Relaxed structures: Al3InN4

One point defect at a time was put into Al3InN4: In vacancy; Al-on-In antisite. The perfect cell has 32 atoms. Its lattice was held, and the atoms relaxed.

A neutral Al-on-In antisite in Al3InN4 (Pm-3m), 32-atom cell, relaxed in PBEsol (Quantum ESPRESSO):
{"group": "Im-3m", "cell": {"a": 8.501}, "sites": [["Al", "2a", 0, 0, 0], ["Al", "24h", 0, 0.2467, 0.2467], ["In", "6b", 0, 0, 0.5], ["N", "8c", 0.25, 0.25, 0.25], ["N", "12d", 0, 0.25, 0.5], ["N", "12e", 0, 0, 0.2367]]}
